Relaxed structures: Pb4S2SeTe

One point defect at a time was put into Pb4S2SeTe: Te-on-S antisite (site 2 of 2); Se-on-Te antisite; Pb vacancy (next to 6 S). The perfect cell has 32 atoms. Its lattice was held, and the atoms relaxed.

A neutral Te-on-S antisite (site 2 of 2) in Pb4S2SeTe (R3m), 32-atom cell, relaxed in PBE:
{"group": "R3m", "cell": {"a": 8.762, "c": 42.973}, "sites": [["Pb", "3a", 0, 0, 0.1324], ["Pb", "3a", 0, 0, 0.3711], ["Pb", "3a", 0, 0, 0.6204], ["Pb", "3a", 0, 0, 0.8765], ["Pb", "9b", 0.0029, 0.5014, 0.6211], ["Pb", "9b", 0.0141, 0.507, 0.8779], ["Pb", "9b", 0.1683, 0.3366, 0.7034], ["Pb", "9b", 0.1745, 0.3491, 0.463], ["S", "3a", 0, 0, 0.2517], ["S", "9b", 0.1677, 0.3354, 0.5825], ["S", "9b", 0.1679, 0.3358, 0.8379], ["Se", "3a", 0, 0, 0.996], ["Se", "9b", 0.1669, 0.3338, 0.3297], ["Te", "3a", 0, 0, 0.5032], ["Te", "3a", 0, 0, 0.7475], ["Te", "9b", 0.0003, 0.5001, 0.7517]]}

A neutral Se-on-Te antisite in Pb4S2SeTe (R3m), 32-atom cell, relaxed in PBE:
{"group": "R3m", "cell": {"a": 8.762, "c": 42.973}, "sites": [["Pb", "3a", 0, 0, 0.1321], ["Pb", "3a", 0, 0, 0.3705], ["Pb", "3a", 0, 0, 0.6204], ["Pb", "3a", 0, 0, 0.8762], ["Pb", "9b", 0.0063, 0.5032, 0.372], ["Pb", "9b", 0.167, 0.334, 0.954], ["Pb", "9b", 0.1684, 0.3369, 0.2086], ["Pb", "9b", 0.172, 0.3439, 0.4635], ["S", "3a", 0, 0, 0.2495], ["S", "3a", 0, 0, 0.5029], ["S", "9b", 0, 0.5, 0.5039], ["S", "9b", 0.1668, 0.3336, 0.5822], ["Se", "3a", 0, 0, 0.7527], ["Se", "3a", 0, 0, 0.9991], ["Se", "9b", 0.1669, 0.3338, 0.3297], ["Te", "9b", 0.1667, 0.3334, 0.0849]]}

A neutral Pb vacancy (next to 6 S) in Pb4S2SeTe (R3m), 32-atom cell, relaxed in PBE:
{"group": "R3m", "cell": {"a": 8.762, "c": 42.973}, "sites": [["Pb", "3a", 0, 0, 0.1304], ["Pb", "3a", 0, 0, 0.3685], ["Pb", "3a", 0, 0, 0.6189], ["Pb", "9b", 0.0024, 0.5012, 0.3708], ["Pb", "9b", 0.004, 0.502, 0.8758], ["Pb", "9b", 0.0108, 0.5054, 0.6182], ["Pb", "9b", 0.1675, 0.3349, 0.4667], ["S", "3a", 0, 0, 0.2491], ["S", "3a", 0, 0, 0.5046], ["S", "9b", 0.0115, 0.5057, 0.2505], ["S", "9b", 0.1837, 0.3674, 0.8349], ["Se", "3a", 0, 0, 0.9962], ["Se", "9b", 0.0041, 0.502, 0.9982], ["Te", "3a", 0, 0, 0.7522], ["Te", "9b", 0.1708, 0.3417, 0.0863]]}
